Relaxed structures: SrAuBiSe3

One point defect at a time was put into SrAuBiSe3: Se vacancy (next to 2 Bi, 2 Se and 3 Sr); Sr-on-Bi antisite. The perfect cell has 24 atoms. Its lattice was held, and the atoms relaxed.

A neutral Se vacancy (next to 2 Bi, 2 Se and 3 Sr) in SrAuBiSe3 (P21/m), 24-atom cell, relaxed in r2SCAN:
23
Lattice="0 -8.1879 0 8.2852 0 -1.2428 5.0986 4.094 8.6493" pbc="T T T"
Se 7.517 -7.256 -0.243
Se 7.517 -2.979 -0.243
Bi 5.591 -5.117 0.384
Bi 5.699 -1.023 0.653
Se 3.386 -7.188 0.804
Se 3.386 -3.046 0.804
Sr 1.396 -5.117 2.053
Sr 1.484 -1.023 2.211
Se 9.177 -3.084 3.355
Se 9.177 1.037 3.355
Au 7.614 -5.117 3.613
Au 7.616 -1.023 3.578
Au 5.833 -3.068 3.887
Au 5.833 1.021 3.887
Se 4.245 -1.023 4.032
Se 4.287 -5.117 4.175
Sr 11.898 -2.996 5.291
Sr 11.898 0.949 5.291
Se 9.92 -1.023 6.51
Se 9.997 3.07 6.657
Bi 7.641 -3.335 6.877
Bi 7.641 1.288 6.877
Se 5.942 -1.023 7.5

A neutral Se vacancy (next to 2 Bi, 2 Se and 3 Sr) in SrAuBiSe3 (P21/m), 24-atom cell, relaxed in PBEsol:
23
Lattice="0 -8.1117 0 8.1346 0 -1.282 4.9359 4.0559 8.455" pbc="T T T"
Se 7.41 -7.174 -0.308
Se 7.41 -2.966 -0.308
Bi 5.501 -5.07 0.39
Bi 5.608 -1.014 0.688
Se 3.337 -7.133 0.762
Se 3.337 -3.007 0.762
Sr 1.388 -5.07 2.02
Sr 1.434 -1.014 2.116
Se 8.975 -3.053 3.237
Se 8.975 1.025 3.237
Au 7.431 -5.07 3.488
Au 7.436 -1.014 3.452
Au 5.66 -3.041 3.771
Au 5.66 1.013 3.771
Se 4.098 -1.014 3.936
Se 4.125 -5.07 4.045
Sr 11.631 -2.972 5.128
Sr 11.631 0.944 5.128
Se 9.644 -1.014 6.306
Se 9.777 3.042 6.474
Bi 7.439 -3.302 6.621
Bi 7.439 1.274 6.621
Se 5.764 -1.014 7.353

A neutral Sr-on-Bi antisite in SrAuBiSe3 (P21/m), 24-atom cell, relaxed in r2SCAN:
24
Lattice="0 -8.1879 0 8.2852 0 -1.2428 5.0986 4.094 8.6493" pbc="T T T"
Se 7.383 -7.185 -0.06
Se 7.383 -3.05 -0.06
Bi 5.598 -1.023 0.555
Se 3.266 -7.204 0.842
Se 3.266 -3.031 0.842
Sr 5.439 -5.117 0.904
Sr 1.26 -1.023 1.934
Sr 1.301 -5.117 2.002
Se 9.217 -3.083 3.338
Se 9.217 1.036 3.338
Au 7.712 -5.117 3.6
Au 7.727 -1.023 3.605
Se 4.402 -5.117 3.927
Au 5.932 -3.065 3.854
Au 5.932 1.018 3.854
Se 4.43 -1.023 3.952
Sr 11.944 -3.048 5.371
Sr 11.944 1.001 5.371
Se 9.917 -1.023 6.533
Se 9.958 3.07 6.57
Bi 7.799 -3.024 6.848
Bi 7.799 0.977 6.848
Se 5.892 3.07 7.383
Se 5.887 -1.023 7.521

A neutral Sr-on-Bi antisite in SrAuBiSe3 (P21/m), 24-atom cell, relaxed in PBEsol:
24
Lattice="0 -8.1117 0 8.1346 0 -1.282 4.9359 4.0559 8.455" pbc="T T T"
Se 7.299 -7.106 -0.164
Se 7.299 -3.033 -0.164
Bi 5.511 -1.014 0.569
Se 3.237 -7.142 0.793
Se 3.237 -2.998 0.793
Sr 5.385 -5.07 0.874
Sr 1.278 -1.014 1.926
Sr 1.327 -5.07 1.987
Se 9.026 -3.053 3.203
Se 9.026 1.025 3.203
Au 7.529 -5.07 3.498
Au 7.536 -1.014 3.487
Se 4.213 -5.07 3.846
Au 5.754 -3.037 3.764
Au 5.754 1.01 3.764
Se 4.24 -1.014 3.85
Sr 11.654 -3.023 5.151
Sr 11.654 0.995 5.151
Se 9.675 -1.014 6.337
Se 9.708 3.042 6.378
Bi 7.566 -3.001 6.598
Bi 7.566 0.973 6.598
Se 5.691 3.042 7.255
Se 5.684 -1.014 7.378
